Relaxed structures: UFeAl

In UFeAl, every Al atom was replaced by In or Sn. Each began in the structure of UFeAl, and the atoms and the lattice relaxed within its symmetry.

UFeAl (P-62m), spin-polarized, relaxed in TM (VASP) (doubtful):
{"group": "P-62m", "cell": {"a": 6.427, "c": 4.0}, "sites": [["Al", "3f", 0, 0.766, 0], ["Fe", "1b", 0, 0, 0.5], ["Fe", "2c", "1/3", "2/3", 0], ["U", "3g", 0, 0.4253, 0.5]]}

UFeSn (P-62m), spin-polarized, relaxed in TM (VASP) (doubtful):
{"group": "P-62m", "cell": {"a": 7.013, "c": 3.936}, "sites": [["Fe", "1b", 0, 0, 0.5], ["Fe", "2c", "1/3", "2/3", 0], ["Sn", "3f", 0, 0.7502, 0], ["U", "3g", 0, 0.4175, 0.5]]}
